Relaxed structures: Hf5Si3

In Hf5Si3, one Si atom in 18 was replaced by Ge or Sn. All runs used one cell of 48 atoms, in which the atoms and the lattice relaxed.

Ge substituting for Si in Hf5Si3 (P63/mcm), 1 in 18, relaxed in r2SCAN:
48
Lattice="7.8651 0 5.4835 -3.9326 6.8163 5.4835 -3.9326 -6.8163 5.4835" pbc="T T T"
Hf 1.966 0 1.371
Hf -2.936 -5.089 4.111
Si -1.536 -2.659 4.108
Hf 0.995 -1.725 4.112
Hf -1.99 0 4.112
Si 3.069 0 4.12
Hf 5.882 0 4.143
Hf 0.995 1.725 4.112
Si -1.536 2.659 4.108
Hf -2.936 5.089 4.111
Hf -0.007 -4.532 5.479
Hf -3.933 -2.273 5.483
Hf 3.936 -2.271 5.485
Hf -3.933 2.273 5.483
Hf 3.936 2.271 5.485
Hf -0.007 4.532 5.479
Si -3.072 0 6.847
Si -2.399 -4.156 6.853
Si 1.535 -2.661 6.854
Hf -0.995 -1.723 6.854
Hf 1.989 0 6.855
Si 4.796 0 6.861
Hf -0.995 1.723 6.854
Si 1.535 2.661 6.854
Si -2.399 4.156 6.853
Hf -0.008 -4.531 8.23
Hf -3.929 -2.271 8.224
Hf 3.932 -2.271 8.225
Hf -3.929 2.271 8.224
Hf 3.932 2.271 8.225
Hf -0.008 4.531 8.23
Si 2.396 -4.156 9.593
Si -1.537 -2.658 9.604
Hf 0.995 -1.724 9.598
Si -4.797 0 9.588
Hf -1.984 0 9.567
Si 3.07 0 9.597
Hf 0.995 1.724 9.598
Si -1.537 2.658 9.604
Si 2.396 4.156 9.593
Hf 2.938 -5.091 12.337
Si 1.541 -2.663 12.34
Hf -0.981 -1.745 12.339
Ge -3.066 0 12.339
Hf 1.987 0 12.337
Hf -0.981 1.745 12.339
Si 1.541 2.663 12.34
Hf 2.938 5.091 12.337

Ge substituting for Si in Hf5Si3 (P63/mcm), 1 in 18, relaxed in PBEsol:
48
Lattice="7.8209 0 5.444 -3.9105 6.7778 5.4441 -3.9105 -6.7778 5.4441" pbc="T T T"
Hf 1.949 0 1.361
Hf -2.923 -5.066 4.082
Si -1.531 -2.65 4.079
Hf 0.986 -1.709 4.082
Hf -1.972 0 4.082
Si 3.059 0 4.089
Hf 5.855 0 4.111
Hf 0.986 1.709 4.082
Si -1.531 2.65 4.079
Hf -2.923 5.066 4.082
Hf -0.007 -4.507 5.44
Hf -3.911 -2.26 5.443
Hf 3.913 -2.258 5.446
Hf -3.911 2.26 5.443
Hf 3.913 2.258 5.446
Hf -0.007 4.507 5.44
Si -2.382 -4.126 6.804
Si 1.529 -2.652 6.804
Hf -0.986 -1.707 6.805
Si -3.062 0 6.798
Hf 1.971 0 6.806
Si 4.762 0 6.812
Hf -0.986 1.707 6.805
Si 1.529 2.652 6.804
Si -2.382 4.126 6.804
Hf -0.007 -4.506 8.171
Hf -3.907 -2.258 8.165
Hf 3.91 -2.259 8.166
Hf -3.907 2.258 8.165
Hf 3.91 2.259 8.166
Hf -0.007 4.506 8.171
Si 2.38 -4.127 9.525
Si -1.531 -2.649 9.534
Hf 0.986 -1.709 9.529
Si -4.763 0 9.52
Hf -1.966 0 9.5
Si 3.06 0 9.528
Hf 0.986 1.709 9.529
Si -1.531 2.649 9.534
Si 2.38 4.127 9.525
Hf 2.925 -5.068 12.248
Ge -3.056 0 12.25
Hf 1.969 0 12.248
Hf 2.925 5.068 12.248
Si 1.536 -2.654 12.251
Hf -0.973 -1.727 12.25
Hf -0.973 1.727 12.25
Si 1.536 2.654 12.251

Sn substituting for Si in Hf5Si3 (P63/mcm), 1 in 18, relaxed in r2SCAN:
48
Lattice="7.8805 0 5.4961 -3.9403 6.8477 5.4961 -3.9403 -6.8477 5.4961" pbc="T T T"
Hf 1.876 0 1.37
Hf -2.935 -5.101 4.115
Si -1.542 -2.66 4.098
Hf 1 -1.733 4.123
Hf -1.996 0 4.116
Si 3.085 0 4.1
Hf 1 1.733 4.123
Si -1.542 2.66 4.098
Hf -2.935 5.101 4.115
Hf 5.922 0 4.211
Hf -0.033 -4.495 5.48
Hf -3.937 -2.28 5.493
Hf 3.949 -2.272 5.502
Hf -3.937 2.28 5.493
Hf 3.949 2.272 5.502
Hf -0.033 4.495 5.48
Si -3.078 0 6.845
Si -2.414 -4.168 6.872
Si 1.538 -2.658 6.867
Hf -0.998 -1.724 6.867
Hf 1.997 0 6.869
Si 4.811 0 6.892
Hf -0.998 1.724 6.867
Si 1.538 2.658 6.867
Si -2.414 4.168 6.872
Hf -3.933 -2.273 8.24
Hf 3.939 -2.278 8.243
Hf -3.933 2.273 8.24
Hf 3.939 2.278 8.243
Hf -0.027 -4.494 8.263
Hf -0.027 4.494 8.263
Hf -1.97 0 9.533
Si 2.404 -4.173 9.619
Si -1.545 -2.662 9.643
Hf 1.002 -1.733 9.624
Si -4.802 0 9.637
Si 3.076 0 9.622
Hf 1.002 1.733 9.624
Si -1.545 2.662 9.643
Si 2.404 4.173 9.619
Hf 2.94 -5.106 12.363
Si 1.563 -2.68 12.368
Hf -0.943 -1.81 12.373
Sn -3.092 0 12.367
Hf 1.992 0 12.37
Hf -0.943 1.81 12.373
Si 1.563 2.68 12.368
Hf 2.94 5.106 12.363

Sn substituting for Si in Hf5Si3 (P63/mcm), 1 in 18, relaxed in PBEsol:
48
Lattice="7.8358 0 5.4562 -3.9178 6.8087 5.4561 -3.9178 -6.8087 5.4561" pbc="T T T"
Hf 1.858 0 1.361
Hf -2.921 -5.078 4.085
Si -1.536 -2.65 4.067
Hf 0.991 -1.717 4.093
Hf -1.977 0 4.086
Si 3.074 0 4.072
Hf 0.991 1.717 4.093
Si -1.536 2.65 4.067
Hf -2.921 5.078 4.085
Hf 5.895 0 4.18
Hf -0.033 -4.469 5.44
Hf -0.033 4.469 5.44
Hf -3.914 -2.267 5.452
Hf 3.927 -2.259 5.462
Hf -3.914 2.267 5.452
Hf 3.927 2.259 5.462
Si -2.397 -4.139 6.822
Si 1.532 -2.649 6.817
Hf -0.989 -1.709 6.817
Si -3.068 0 6.795
Hf 1.979 0 6.819
Si 4.777 0 6.842
Hf -0.989 1.709 6.817
Si 1.532 2.649 6.817
Si -2.397 4.139 6.822
Hf -0.027 -4.469 8.204
Hf -3.909 -2.259 8.181
Hf 3.916 -2.265 8.183
Hf -3.909 2.259 8.181
Hf 3.916 2.265 8.183
Hf -0.027 4.469 8.204
Si 2.387 -4.144 9.548
Hf -1.952 0 9.464
Si 2.387 4.144 9.548
Si -1.54 -2.652 9.575
Hf 0.992 -1.717 9.554
Si -4.768 0 9.566
Si 3.065 0 9.551
Hf 0.992 1.717 9.554
Si -1.54 2.652 9.575
Hf 2.927 -5.083 12.272
Si 1.559 -2.671 12.278
Hf -0.934 -1.792 12.284
Sn -3.08 0 12.277
Hf 1.972 0 12.281
Hf -0.934 1.792 12.284
Si 1.559 2.671 12.278
Hf 2.927 5.083 12.272
